Relaxed structures from a DFT study of interstitial B in MoS2 (P63/mmc)

They can include metastable forms and reference structures, such as a clean host or a free molecule. Learned potentials proposed many of the starting structures, and made any amorphous part.

A periodic cell (BMo18S36, charge +3), relaxed in r2SCAN+rVV10:
55
Lattice="9.5196 0 0 4.7598 8.2442 0 0 0 12.4361" pbc="T T T"
B 12.725 7.352 0.593
S 7.956 0.929 1.358
S 4.777 6.434 1.363
S 11.154 6.443 1.376
S 1.637 0.95 1.456
S 4.769 0.954 1.454
S 3.206 3.66 1.452
S 6.371 3.684 1.47
S 9.557 3.683 1.479
S 7.963 6.441 1.482
Mo 3.198 1.848 3.021
Mo 6.352 1.83 3.008
Mo 9.564 1.829 3.002
Mo 4.757 4.589 3.008
Mo 7.958 4.597 3.025
Mo 11.165 4.592 3.007
Mo 12.722 7.349 3.049
Mo 6.363 7.372 3.003
Mo 9.558 7.376 3.006
S 1.608 0.933 4.587
S 4.794 0.936 4.592
S 7.963 0.939 4.567
S 3.204 3.688 4.593
S 6.36 3.676 4.571
S 9.567 3.677 4.567
S 4.79 6.433 4.568
S 11.141 6.435 4.57
S 7.964 6.452 4.567
S 3.2 1.844 7.822
S 6.391 1.839 7.839
S 9.526 1.834 7.838
S 4.79 4.609 7.841
S 7.959 4.59 7.821
S 11.132 4.61 7.842
S 6.353 7.327 7.838
S 9.564 7.329 7.841
S 12.719 7.339 7.918
Mo 1.612 0.928 9.377
Mo 4.795 0.93 9.381
Mo 7.961 0.953 9.437
Mo 3.205 3.683 9.383
Mo 6.38 3.681 9.385
Mo 9.549 3.679 9.385
Mo 4.807 6.414 9.438
Mo 7.963 6.426 9.384
Mo 11.121 6.418 9.439
S 3.198 1.842 10.923
S 6.35 1.865 10.95
S 9.567 1.861 10.944
S 7.961 4.591 10.937
S 11.126 4.562 10.944
S 6.401 7.347 10.942
S 9.518 7.348 10.942
S 4.793 4.56 10.95
S 12.723 7.345 11.056

A periodic cell (BMo18S36, charge +1), relaxed in r2SCAN+rVV10:
55
Lattice="9.5196 0 0 4.7598 8.2442 0 0 0 12.4361" pbc="T T T"
B 3.17 1.832 1.111
S 1.582 0.914 1.45
S 4.756 0.914 1.467
S 3.171 3.664 1.463
S 7.938 0.932 1.58
S 6.37 3.677 1.555
S 9.498 3.675 1.551
S 4.774 6.412 1.579
S 7.931 6.39 1.55
S 11.098 6.411 1.577
Mo 6.337 1.857 3.122
Mo 9.523 1.864 3.127
Mo 4.779 4.559 3.12
Mo 7.931 4.579 3.124
Mo 11.077 4.555 3.126
Mo 6.377 7.312 3.128
Mo 9.482 7.314 3.129
Mo 12.689 7.325 3.109
Mo 3.18 1.841 3.253
S 1.567 0.904 4.708
S 4.79 0.898 4.715
S 7.936 0.921 4.668
S 3.174 3.705 4.712
S 6.344 3.664 4.684
S 9.519 3.669 4.688
S 4.768 6.411 4.667
S 7.935 6.408 4.691
S 11.093 6.405 4.665
S 3.171 1.83 7.73
S 6.353 1.832 7.745
S 9.513 1.831 7.745
S 4.765 4.583 7.745
S 7.932 4.578 7.749
S 11.1 4.583 7.744
S 6.343 7.32 7.744
S 9.52 7.321 7.744
S 12.692 7.326 7.751
Mo 1.588 0.918 9.285
Mo 4.765 0.918 9.285
Mo 7.938 0.917 9.303
Mo 3.177 3.669 9.284
Mo 6.351 3.667 9.302
Mo 9.524 3.666 9.3
Mo 4.762 6.415 9.302
Mo 7.936 6.415 9.299
Mo 11.11 6.415 9.303
S 3.172 1.831 10.81
S 11.109 4.575 10.85
S 6.346 7.33 10.849
S 9.517 7.331 10.85
S 6.341 1.828 10.851
S 9.523 1.829 10.85
S 4.755 4.575 10.851
S 7.934 4.578 10.852
S 12.691 7.326 10.855

A periodic cell (BMo18S36, charge +1, atomic moments summing to 1.7 μB), relaxed in r2SCAN+rVV10:
55
Lattice="9.5196 0 0 4.7598 8.2442 0 0 0 12.4361" pbc="T T T"
B 3.218 1.888 1.066
S 4.769 0.904 1.42
S 3.164 3.724 1.363
S 7.938 0.92 1.548
S 1.643 0.953 1.532
S 6.345 3.662 1.542
S 9.498 3.676 1.529
S 4.766 6.419 1.546
S 7.933 6.387 1.528
S 11.106 6.414 1.53
Mo 6.335 1.82 3.088
Mo 9.515 1.857 3.09
Mo 4.741 4.572 3.082
Mo 7.92 4.572 3.091
Mo 11.086 4.565 3.087
Mo 6.371 7.306 3.094
Mo 9.494 7.306 3.095
Mo 12.689 7.326 3.089
Mo 3.197 1.843 3.278
S 7.935 0.92 4.645
S 6.332 3.655 4.643
S 4.765 6.407 4.642
S 11.093 6.4 4.641
S 1.557 0.896 4.687
S 4.8 0.873 4.693
S 3.163 3.714 4.689
S 9.511 3.666 4.654
S 7.932 6.398 4.659
S 3.172 1.83 7.776
S 6.345 1.827 7.771
S 9.517 1.828 7.771
S 4.757 4.578 7.771
S 7.931 4.577 7.769
S 11.104 4.579 7.772
S 6.344 7.326 7.771
S 9.519 7.325 7.772
S 12.69 7.324 7.772
Mo 1.585 0.916 9.325
Mo 4.768 0.914 9.326
Mo 7.937 0.916 9.325
Mo 3.176 3.672 9.326
Mo 6.349 3.665 9.322
Mo 9.522 3.665 9.323
Mo 4.762 6.414 9.325
Mo 7.936 6.414 9.323
Mo 11.109 6.414 9.328
S 3.172 1.83 10.862
S 6.35 1.831 10.878
S 9.514 1.831 10.878
S 4.763 4.58 10.877
S 7.93 4.576 10.874
S 11.099 4.579 10.878
S 6.344 7.321 10.877
S 9.516 7.32 10.879
S 12.693 7.326 10.878

A periodic cell (BMo18S36, charge -1), relaxed in r2SCAN+rVV10:
55
Lattice="9.5196 0 0 4.7598 8.2442 0 0 0 12.4361" pbc="T T T"
S 9.519 3.669 1.449
S 1.588 0.913 1.483
S 4.758 0.909 1.494
S 7.931 0.91 1.483
S 3.19 3.649 1.474
S 6.332 3.648 1.475
S 4.759 6.4 1.491
S 7.928 6.426 1.469
S 11.109 6.426 1.468
Mo 3.167 1.824 3.044
Mo 6.344 1.821 3.043
Mo 9.515 1.836 3.023
Mo 4.758 4.565 3.041
Mo 7.915 4.59 2.996
Mo 11.12 4.589 2.995
Mo 6.341 7.322 3.037
Mo 9.516 7.318 3.039
Mo 12.691 7.319 3.036
S 9.521 3.729 4.485
S 1.577 0.913 4.589
S 4.759 0.905 4.602
S 7.939 0.909 4.586
S 3.163 3.662 4.592
S 6.36 3.659 4.592
S 4.76 6.402 4.599
S 7.927 6.404 4.587
S 11.11 6.401 4.588
S 9.525 2.469 6.872
S 7.882 4.622 7.834
S 11.155 4.63 7.841
S 3.126 1.799 7.891
S 6.385 1.793 7.891
S 4.76 4.579 7.851
S 9.518 7.335 7.872
S 6.331 7.358 7.891
S 12.71 7.361 7.888
B 9.522 1.484 8.274
Mo 9.524 3.622 9.294
Mo 4.757 0.921 9.437
Mo 6.347 3.649 9.397
Mo 3.179 3.657 9.397
Mo 4.763 6.399 9.435
Mo 7.924 6.406 9.424
Mo 11.12 6.414 9.423
Mo 1.622 0.858 9.534
Mo 7.905 0.864 9.536
S 7.967 4.535 10.91
S 11.072 4.538 10.913
S 3.204 1.864 11.009
S 6.309 1.857 11.01
S 9.523 1.851 10.992
S 4.762 4.556 10.956
S 6.352 7.248 11.023
S 9.518 7.314 10.97
S 12.692 7.257 11.025

A periodic cell (BMo18S36, charge -1, atomic moments summing to 1.6 μB), relaxed in r2SCAN+rVV10:
55
Lattice="9.5196 0 0 4.7598 8.2442 0 0 0 12.4361" pbc="T T T"
S 1.594 0.906 1.453
S 4.76 0.901 1.46
S 7.926 0.904 1.457
S 3.181 3.662 1.463
S 6.338 3.659 1.464
S 9.52 3.665 1.453
S 4.757 6.397 1.464
S 7.938 6.407 1.459
S 11.1 6.409 1.462
Mo 3.18 1.825 3.005
Mo 6.335 1.824 3.008
Mo 9.517 1.822 2.999
Mo 4.758 4.57 3.026
Mo 7.924 4.578 3.004
Mo 11.11 4.577 3.006
Mo 6.348 7.308 3.004
Mo 9.516 7.317 3.026
Mo 12.687 7.308 3.01
S 1.614 0.891 4.521
S 7.914 0.897 4.533
S 9.518 3.689 4.524
S 4.76 0.911 4.577
S 3.171 3.655 4.579
S 6.349 3.655 4.578
S 4.761 6.407 4.578
S 7.928 6.402 4.576
S 11.107 6.402 4.578
S 9.559 1.85 6.602
S 3.141 1.825 7.898
S 6.38 1.824 7.902
S 4.759 4.586 7.874
S 7.955 4.565 7.899
S 11.079 4.565 7.899
S 9.518 7.333 7.883
S 6.339 7.363 7.899
S 12.698 7.369 7.901
B 9.497 1.827 8.282
Mo 4.762 0.925 9.441
Mo 3.175 3.671 9.429
Mo 6.349 3.67 9.433
Mo 4.761 6.423 9.433
Mo 7.932 6.418 9.443
Mo 11.111 6.42 9.441
Mo 1.597 0.915 9.512
Mo 7.925 0.918 9.52
Mo 9.518 3.685 9.512
S 3.194 1.853 11.008
S 6.319 1.853 11.014
S 4.759 4.585 10.975
S 7.905 4.596 11.01
S 11.132 4.595 11.008
S 6.343 7.304 11.011
S 9.52 7.334 10.981
S 12.693 7.302 11.014
S 9.52 1.838 11.059

A periodic cell (BMo18S36, charge -3), relaxed in r2SCAN+rVV10:
55
Lattice="9.5196 0 0 4.7598 8.2442 0 0 0 12.4361" pbc="T T T"
S 1.597 0.906 1.449
S 9.521 3.667 1.449
S 4.758 0.901 1.457
S 7.925 0.903 1.45
S 3.172 3.662 1.466
S 6.347 3.659 1.468
S 4.76 6.403 1.47
S 7.935 6.404 1.459
S 11.098 6.406 1.46
Mo 3.176 1.821 3.006
Mo 6.34 1.815 3.008
Mo 9.519 1.822 3
Mo 4.755 4.566 3.018
Mo 7.941 4.579 3.006
Mo 11.096 4.577 3.009
Mo 6.355 7.317 3.006
Mo 9.513 7.316 3.025
Mo 12.681 7.316 3.009
S 1.608 0.898 4.536
S 7.92 0.9 4.54
S 9.52 3.675 4.548
S 4.759 0.904 4.586
S 6.355 3.648 4.577
S 3.166 3.654 4.579
S 4.758 6.41 4.576
S 7.929 6.401 4.582
S 11.1 6.407 4.587
S 9.53 1.84 6.553
S 3.121 1.822 7.897
S 6.396 1.82 7.895
S 11.066 4.548 7.901
S 4.761 4.588 7.866
S 7.97 4.551 7.9
S 9.514 7.329 7.885
S 6.333 7.384 7.899
S 12.706 7.383 7.894
B 9.515 1.843 8.293
Mo 4.762 0.93 9.437
Mo 3.182 3.673 9.423
Mo 6.347 3.671 9.426
Mo 4.761 6.421 9.428
Mo 7.923 6.414 9.443
Mo 11.118 6.417 9.437
Mo 1.592 0.922 9.528
Mo 7.936 0.922 9.524
Mo 9.518 3.681 9.53
S 3.208 1.862 11.008
S 6.315 1.857 11.009
S 4.76 4.585 10.972
S 7.89 4.597 11.008
S 11.149 4.599 11.007
S 6.339 7.298 11.009
S 9.52 7.33 10.973
S 12.697 7.296 11.01
S 9.518 1.839 11.075

A periodic cell (BMo18S36, charge -2, atomic moments summing to 0.8 μB), relaxed in r2SCAN+rVV10:
55
Lattice="9.5196 0 0 4.7598 8.2442 0 0 0 12.4361" pbc="T T T"
S 9.521 3.67 1.444
S 1.596 0.909 1.455
S 4.756 0.905 1.469
S 7.925 0.906 1.453
S 3.183 3.655 1.464
S 6.34 3.653 1.463
S 4.76 6.397 1.468
S 7.935 6.414 1.455
S 11.099 6.414 1.454
Mo 3.17 1.824 3.018
Mo 6.341 1.818 3.016
Mo 9.516 1.825 2.997
Mo 4.759 4.564 3.024
Mo 7.925 4.585 2.995
Mo 11.112 4.583 2.995
Mo 6.35 7.315 3.006
Mo 9.515 7.317 3.026
Mo 12.684 7.313 3.006
S 1.589 0.896 4.544
S 7.928 0.895 4.541
S 9.521 3.704 4.509
S 4.759 0.907 4.586
S 3.165 3.66 4.581
S 6.359 3.653 4.579
S 4.759 6.406 4.576
S 7.927 6.403 4.576
S 11.108 6.404 4.578
S 9.525 2.027 6.597
S 3.123 1.818 7.899
S 6.392 1.815 7.9
S 4.76 4.581 7.871
S 7.95 4.563 7.891
S 11.087 4.566 7.892
S 9.515 7.328 7.886
S 6.338 7.376 7.908
S 12.703 7.379 7.902
B 9.517 1.729 8.286
Mo 4.76 0.926 9.44
Mo 3.177 3.665 9.425
Mo 6.349 3.66 9.428
Mo 4.761 6.415 9.434
Mo 7.928 6.41 9.444
Mo 11.115 6.415 9.44
Mo 1.607 0.914 9.535
Mo 7.921 0.914 9.535
Mo 9.523 3.66 9.486
S 3.208 1.862 11.017
S 6.31 1.857 11.017
S 4.76 4.578 10.972
S 7.915 4.58 10.996
S 11.124 4.585 10.997
S 6.342 7.285 11.016
S 9.52 7.327 10.977
S 12.696 7.287 11.017
S 9.521 1.838 11.065

A periodic cell (BMo18S36, atomic moments summing to 0.8 μB), relaxed in r2SCAN+rVV10:
55
Lattice="9.5196 0 0 4.7598 8.2442 0 0 0 12.4361" pbc="T T T"
S 9.519 3.669 1.448
S 1.587 0.912 1.486
S 4.759 0.907 1.494
S 7.932 0.909 1.486
S 3.191 3.648 1.474
S 6.329 3.646 1.473
S 4.76 6.402 1.492
S 7.927 6.429 1.47
S 11.113 6.427 1.471
Mo 3.169 1.823 3.042
Mo 6.343 1.821 3.042
Mo 9.515 1.836 3.022
Mo 4.758 4.566 3.041
Mo 7.911 4.591 2.992
Mo 11.121 4.589 2.994
Mo 6.339 7.322 3.039
Mo 9.516 7.317 3.039
Mo 12.694 7.319 3.04
S 9.516 3.734 4.473
S 1.579 0.917 4.589
S 4.76 0.905 4.599
S 7.939 0.914 4.589
S 3.165 3.661 4.589
S 6.357 3.66 4.588
S 4.761 6.4 4.6
S 7.926 6.403 4.585
S 11.112 6.399 4.587
S 9.533 2.499 6.914
S 7.869 4.626 7.834
S 11.161 4.622 7.841
S 3.141 1.796 7.894
S 6.371 1.797 7.893
S 4.757 4.583 7.857
S 6.33 7.349 7.885
S 9.52 7.339 7.864
S 12.71 7.352 7.891
B 9.529 1.472 8.243
Mo 9.52 3.625 9.299
Mo 4.76 0.915 9.439
Mo 3.179 3.653 9.402
Mo 6.344 3.653 9.401
Mo 4.765 6.401 9.442
Mo 7.934 6.411 9.42
Mo 11.11 6.414 9.418
Mo 1.617 0.851 9.526
Mo 7.912 0.86 9.524
S 7.967 4.538 10.912
S 11.067 4.537 10.913
S 9.522 1.846 10.989
S 3.199 1.852 11.01
S 6.319 1.85 11.008
S 4.761 4.556 10.964
S 6.358 7.257 11.027
S 9.519 7.312 10.975
S 12.682 7.265 11.024

A periodic cell (BMo18S36, charge +2, atomic moments summing to 0.9 μB), relaxed in r2SCAN+rVV10:
55
Lattice="9.5196 0 0 4.7598 8.2442 0 0 0 12.4361" pbc="T T T"
B 3.177 1.835 0.748
S 1.609 0.929 1.404
S 4.74 0.922 1.398
S 3.169 3.649 1.396
S 7.935 0.928 1.508
S 6.367 3.676 1.482
S 9.498 3.678 1.478
S 4.77 6.412 1.508
S 7.933 6.387 1.478
S 11.1 6.411 1.502
Mo 6.337 1.858 3.041
Mo 9.524 1.864 3.045
Mo 4.778 4.559 3.04
Mo 7.929 4.577 3.05
Mo 11.079 4.556 3.046
Mo 6.379 7.313 3.047
Mo 9.484 7.314 3.048
Mo 12.689 7.325 3.048
Mo 3.177 1.84 3.121
S 1.581 0.913 4.617
S 4.772 0.909 4.618
S 7.935 0.929 4.598
S 3.174 3.683 4.617
S 6.339 3.661 4.616
S 9.521 3.666 4.62
S 4.773 6.407 4.599
S 7.934 6.41 4.622
S 11.09 6.404 4.6
S 6.336 1.824 7.828
S 9.528 1.825 7.828
S 4.749 4.574 7.827
S 7.932 4.579 7.818
S 11.114 4.577 7.828
S 6.345 7.336 7.828
S 9.521 7.336 7.828
S 12.691 7.326 7.819
S 3.172 1.83 7.862
Mo 1.582 0.913 9.404
Mo 4.77 0.912 9.404
Mo 7.936 0.916 9.38
Mo 3.174 3.676 9.403
Mo 6.348 3.666 9.375
Mo 9.524 3.666 9.376
Mo 4.761 6.415 9.379
Mo 7.936 6.415 9.377
Mo 11.111 6.416 9.381
S 6.361 1.836 10.937
S 9.503 1.836 10.937
S 4.772 4.589 10.938
S 7.933 4.578 10.925
S 11.092 4.589 10.941
S 6.343 7.309 10.937
S 9.521 7.309 10.94
S 12.693 7.327 10.934
S 3.173 1.832 10.972

A periodic cell (BMo18S36, charge +2, atomic moments summing to 0.7 μB), relaxed in r2SCAN+rVV10:
55
Lattice="9.5196 0 0 4.7598 8.2442 0 0 0 12.4361" pbc="T T T"
B 5.92 7.591 0.445
S 1.529 0.958 1.294
S 4.705 6.459 1.299
S 4.78 0.919 1.427
S 7.905 0.944 1.421
S 3.185 3.668 1.433
S 6.362 3.661 1.427
S 9.522 3.674 1.434
S 8.011 6.369 1.416
S 11.105 6.414 1.444
Mo 6.361 7.32 2.918
Mo 3.193 1.821 2.966
Mo 6.342 1.836 2.993
Mo 9.494 1.826 2.969
Mo 4.783 4.575 2.975
Mo 7.938 4.571 2.994
Mo 11.115 4.571 2.993
Mo 9.526 7.336 2.991
Mo 12.693 7.362 2.972
S 1.594 0.895 4.487
S 3.203 3.655 4.537
S 9.527 3.655 4.55
S 4.791 6.433 4.494
S 7.924 6.424 4.528
S 11.122 6.418 4.545
S 4.753 0.924 4.555
S 7.94 0.922 4.554
S 6.343 3.674 4.556
S 3.16 1.801 7.814
S 6.348 1.812 7.801
S 9.535 1.808 7.813
S 4.762 4.573 7.819
S 7.939 4.578 7.822
S 11.107 4.555 7.801
S 9.499 7.292 7.819
S 12.706 7.295 7.815
S 6.347 7.304 7.893
Mo 1.585 0.921 9.407
Mo 4.764 0.894 9.359
Mo 7.94 0.897 9.358
Mo 3.179 3.644 9.364
Mo 6.354 3.648 9.365
Mo 9.525 3.647 9.364
Mo 4.744 6.387 9.413
Mo 7.951 6.382 9.421
Mo 11.108 6.393 9.365
S 3.194 1.825 10.923
S 6.349 1.808 10.909
S 9.499 1.831 10.929
S 4.755 4.532 10.926
S 7.941 4.53 10.937
S 11.11 4.556 10.918
S 9.545 7.315 10.929
S 12.663 7.315 10.921
S 6.314 7.332 11.03

A periodic cell (BMo18S36, charge +1), relaxed in r2SCAN+rVV10:
55
Lattice="9.5196 0 0 4.7598 8.2442 0 0 0 12.4361" pbc="T T T"
S 1.693 0.859 1.407
S 9.521 3.79 1.409
S 4.793 0.933 1.522
S 7.939 0.921 1.493
S 3.189 3.676 1.493
S 6.349 3.661 1.509
S 4.758 6.416 1.508
S 7.933 6.414 1.512
S 11.137 6.434 1.523
Mo 9.627 1.896 2.785
Mo 6.324 7.316 3.049
Mo 6.37 1.84 3.089
Mo 3.17 1.856 3.057
Mo 4.765 4.583 3.063
Mo 7.912 4.567 3.05
Mo 11.126 4.566 3.056
Mo 9.522 7.329 3.068
Mo 12.711 7.341 3.09
S 1.518 0.928 4.624
S 4.754 0.935 4.606
S 9.494 3.603 4.633
S 3.194 3.678 4.613
S 6.34 3.674 4.628
S 4.766 6.402 4.629
S 7.931 6.413 4.603
S 11.116 6.397 4.61
B 9.332 1.72 4.853
S 7.757 0.81 4.951
S 3.173 1.831 7.756
S 6.348 1.837 7.766
S 9.518 1.832 7.783
S 4.764 4.582 7.758
S 7.936 4.58 7.757
S 11.106 4.581 7.756
S 6.348 7.332 7.757
S 9.521 7.33 7.755
S 12.698 7.329 7.763
Mo 1.595 0.921 9.316
Mo 4.767 0.921 9.31
Mo 7.936 0.919 9.319
Mo 3.181 3.67 9.306
Mo 6.353 3.671 9.312
Mo 9.527 3.673 9.316
Mo 4.767 6.417 9.311
Mo 7.941 6.418 9.307
Mo 11.113 6.418 9.307
S 3.179 1.836 10.862
S 6.345 1.834 10.867
S 9.521 1.833 10.869
S 4.761 4.581 10.862
S 7.934 4.584 10.863
S 11.113 4.585 10.861
S 6.351 7.327 10.862
S 9.523 7.329 10.86
S 12.694 7.325 10.865

A periodic cell (BMo18S36, charge +1), relaxed in r2SCAN+rVV10:
55
Lattice="9.5196 0 0 4.7598 8.2442 0 0 0 12.4361" pbc="T T T"
S 7.792 0.824 1.347
S 9.531 3.835 1.345
S 6.318 3.679 1.447
S 1.589 0.916 1.472
S 4.717 0.927 1.487
S 3.178 3.647 1.482
S 4.781 6.414 1.479
S 7.896 6.444 1.488
S 11.1 6.419 1.466
Mo 9.365 1.925 2.681
Mo 6.337 1.851 3.007
Mo 4.751 4.581 3.035
Mo 7.906 4.573 2.993
Mo 11.127 4.582 3.01
Mo 9.511 7.325 3.034
Mo 12.702 7.3 3.011
Mo 3.147 1.825 3.07
Mo 6.335 7.337 3.07
S 8.031 0.931 4.534
S 4.782 0.931 4.574
S 9.552 3.585 4.551
S 3.178 3.672 4.591
S 6.347 3.671 4.567
S 4.755 6.406 4.598
S 7.946 6.373 4.584
S 11.115 6.413 4.57
B 9.795 1.678 4.689
S 1.816 0.768 4.956
S 3.17 1.84 7.725
S 6.341 1.832 7.714
S 9.517 1.833 7.733
S 4.753 4.581 7.715
S 7.927 4.581 7.713
S 11.099 4.583 7.715
S 6.337 7.325 7.723
S 9.512 7.332 7.713
S 12.685 7.331 7.714
Mo 1.59 0.921 9.273
Mo 4.759 0.923 9.268
Mo 7.93 0.921 9.271
Mo 3.172 3.673 9.27
Mo 6.345 3.67 9.264
Mo 9.518 3.674 9.271
Mo 4.757 6.417 9.269
Mo 7.931 6.418 9.265
Mo 11.102 6.42 9.266
S 3.169 1.835 10.823
S 6.34 1.836 10.819
S 9.514 1.834 10.822
S 4.756 4.582 10.82
S 7.923 4.584 10.818
S 11.1 4.585 10.819
S 6.34 7.327 10.821
S 9.511 7.329 10.819
S 12.685 7.329 10.818

A periodic cell (BMo38S76, charge +3), relaxed in r2SCAN+rVV10:
115
Lattice="-11.1062 -8.2442 0 1.5866 -13.7404 0 -3.1732 -5.4962 12.4361" pbc="T T T"
B 0.001 -14.653 0.619
S -1.577 -15.563 1.377
S 0.002 -12.834 1.376
S -11.115 -10.067 1.38
S -7.88 -21.032 1.483
S -9.499 -18.307 1.513
S -6.326 -18.298 1.523
S -7.932 -15.568 1.528
S -4.777 -15.555 1.513
S -9.52 -12.841 1.514
S -6.37 -12.812 1.523
S -3.225 -12.791 1.482
S -7.92 -10.062 1.514
S -4.771 -10.06 1.524
S -1.599 -10.066 1.512
S -6.33 -7.318 1.524
S -3.176 -7.338 1.524
S 0.007 -7.348 1.523
S -4.757 -4.588 1.513
S -1.586 -4.635 1.483
Mo -9.492 -20.17 3.026
Mo -3.165 -14.617 3.026
Mo -11.138 -11.914 3.026
Mo -1.611 -11.929 3.025
Mo -9.527 -9.121 3.027
Mo -3.139 -3.667 3.027
Mo -6.329 -20.135 3.072
Mo -7.92 -17.398 3.08
Mo -4.737 -17.384 3.073
Mo -9.523 -14.662 3.079
Mo 0.001 -14.653 3.061
Mo -6.353 -14.642 3.08
Mo -7.955 -11.892 3.072
Mo -4.776 -11.895 3.071
Mo -3.177 -9.162 3.08
Mo 0.003 -9.182 3.071
Mo -6.348 -9.145 3.081
Mo -4.749 -6.407 3.08
Mo -1.584 -6.426 3.071
S -7.936 -21.064 4.611
S -9.508 -18.352 4.615
S -6.324 -18.304 4.636
S -3.136 -18.298 4.618
S -11.107 -15.592 4.634
S -7.933 -15.568 4.642
S -1.577 -15.563 4.579
S -4.732 -15.54 4.616
S -9.555 -12.81 4.615
S -6.365 -12.807 4.635
S -3.168 -12.823 4.611
S 0.003 -12.829 4.577
S -11.112 -10.068 4.579
S -4.767 -10.072 4.642
S -1.589 -10.113 4.616
S -7.963 -10.048 4.617
S -6.34 -7.314 4.642
S -3.167 -7.331 4.642
S -1.585 -4.572 4.611
S -11.114 -22.911 7.776
S -9.511 -20.159 7.778
S -6.317 -20.17 7.834
S -11.11 -17.406 7.787
S -7.915 -17.42 7.787
S -4.733 -17.426 7.834
S -1.614 -17.427 7.835
S -12.724 -14.674 7.834
S -9.526 -14.666 7.777
S -6.338 -14.661 7.777
S -3.173 -14.662 7.788
S -11.128 -11.922 7.787
S -7.937 -11.903 7.777
S -4.76 -11.888 7.788
S -1.591 -11.902 7.779
S -9.518 -9.162 7.788
S -6.345 -9.13 7.835
S -3.178 -9.129 7.835
S -4.761 -6.415 7.932
Mo -9.526 -23.822 9.336
Mo -11.107 -21.073 9.328
Mo -9.517 -18.327 9.336
Mo -7.929 -15.576 9.33
Mo -9.522 -12.831 9.33
Mo -6.349 -12.824 9.331
Mo -3.173 -12.823 9.337
Mo -7.941 -21.076 9.354
Mo -12.688 -18.328 9.354
Mo -6.343 -18.326 9.371
Mo -3.173 -18.299 9.446
Mo -11.099 -15.579 9.353
Mo -4.761 -15.567 9.353
Mo -1.586 -15.569 9.354
Mo -12.697 -12.831 9.372
Mo -7.942 -10.084 9.353
Mo -4.761 -10.075 9.373
Mo -6.369 -7.343 9.447
Mo -3.153 -7.343 9.447
S -11.1 -22.892 10.891
S -7.951 -22.913 10.901
S -12.686 -20.168 10.891
S -9.534 -20.156 10.891
S -6.399 -20.149 10.942
S -11.091 -17.417 10.901
S -7.944 -17.398 10.896
S -4.792 -17.365 10.941
S -1.554 -17.366 10.942
S -12.64 -14.654 10.942
S -9.504 -14.658 10.889
S -6.356 -14.647 10.889
S -3.174 -14.641 10.901
S -11.094 -11.907 10.897
S -7.941 -11.926 10.889
S -4.764 -11.925 10.898
S -6.369 -9.211 10.942
S -3.154 -9.21 10.942
S -4.76 -6.413 11.066

A periodic cell (BMo38S76, charge +1), relaxed in r2SCAN+rVV10:
115
Lattice="-11.1062 -8.2442 0 1.5866 -13.7404 0 -3.1732 -5.4962 12.4361" pbc="T T T"
B -7.933 -6.412 1.125
S -7.935 -21.068 1.453
S -6.346 -18.322 1.463
S -6.347 -7.328 1.464
S -9.55 -18.303 1.561
S -7.938 -15.59 1.574
S -4.752 -15.587 1.573
S -1.568 -15.559 1.566
S -9.519 -12.835 1.565
S -6.346 -12.842 1.565
S -3.174 -12.823 1.564
S 0.01 -12.808 1.573
S -11.088 -10.067 1.574
S -7.931 -10.109 1.561
S -4.779 -10.074 1.574
S -1.606 -10.067 1.566
S -3.188 -7.315 1.575
S -0.013 -7.323 1.565
S -4.731 -4.562 1.56
S -1.579 -4.572 1.564
Mo -9.516 -20.113 3.134
Mo -7.962 -17.426 3.136
Mo -4.73 -17.425 3.134
Mo -9.525 -14.662 3.123
Mo -6.345 -14.676 3.121
Mo -3.165 -14.654 3.121
Mo 0.019 -14.641 3.122
Mo -11.098 -11.906 3.123
Mo -7.931 -11.925 3.124
Mo -4.763 -11.914 3.122
Mo -1.591 -11.901 3.121
Mo -9.484 -9.171 3.134
Mo -6.38 -9.174 3.136
Mo -3.193 -9.15 3.122
Mo -0.017 -9.151 3.125
Mo -4.766 -6.374 3.136
Mo -1.592 -6.403 3.124
Mo -3.159 -3.651 3.124
Mo -6.344 -20.149 3.267
S -7.957 -21.08 4.723
S -9.535 -18.311 4.692
S -6.345 -18.29 4.725
S -3.159 -18.309 4.691
S -11.117 -15.568 4.682
S -7.939 -15.584 4.681
S -4.749 -15.582 4.679
S -1.572 -15.558 4.678
S -9.52 -12.834 4.682
S -6.344 -12.843 4.678
S -3.174 -12.824 4.679
S 0.004 -12.807 4.68
S -11.091 -10.073 4.68
S -7.932 -10.094 4.691
S -4.775 -10.081 4.681
S -1.605 -10.07 4.678
S -6.322 -7.341 4.727
S -3.183 -7.316 4.681
S -1.58 -4.573 4.682
S -11.105 -11.906 7.732
S -11.111 -22.891 7.752
S -9.519 -20.147 7.766
S -6.345 -20.148 7.771
S -11.106 -17.407 7.764
S -7.931 -17.405 7.769
S -4.761 -17.404 7.768
S -1.595 -17.401 7.752
S -12.696 -14.664 7.752
S -9.515 -14.664 7.753
S -6.343 -14.656 7.765
S -3.176 -14.652 7.763
S -7.923 -11.905 7.753
S -4.757 -11.906 7.766
S -1.588 -11.905 7.766
S -9.512 -9.151 7.754
S -6.343 -9.157 7.766
S -3.174 -9.161 7.766
S -4.762 -6.411 7.766
Mo -9.52 -23.812 9.292
Mo -11.106 -21.066 9.319
Mo -7.933 -21.066 9.322
Mo -12.693 -18.32 9.322
Mo -9.52 -18.319 9.324
Mo -6.347 -18.32 9.327
Mo -3.174 -18.32 9.32
Mo -11.106 -15.573 9.312
Mo -7.931 -15.573 9.32
Mo -4.76 -15.572 9.322
Mo -1.587 -15.571 9.312
Mo -12.696 -12.825 9.291
Mo -9.517 -12.826 9.292
Mo -6.344 -12.825 9.319
Mo -3.173 -12.823 9.322
Mo -7.932 -10.076 9.314
Mo -4.76 -10.076 9.323
Mo -6.347 -7.327 9.324
Mo -3.175 -7.328 9.319
S -11.106 -11.907 10.81
S -11.102 -22.903 10.865
S -7.936 -22.904 10.867
S -12.691 -20.151 10.878
S -9.52 -20.152 10.879
S -6.347 -20.152 10.883
S -11.106 -17.399 10.876
S -7.933 -17.4 10.881
S -4.757 -17.403 10.88
S -1.58 -17.403 10.865
S -6.346 -14.654 10.877
S -3.169 -14.657 10.875
S -12.69 -14.649 10.864
S -9.521 -14.65 10.865
S -7.938 -11.908 10.866
S -4.76 -11.908 10.878
S -6.348 -9.161 10.877
S -3.173 -9.157 10.878
S -4.758 -6.41 10.878
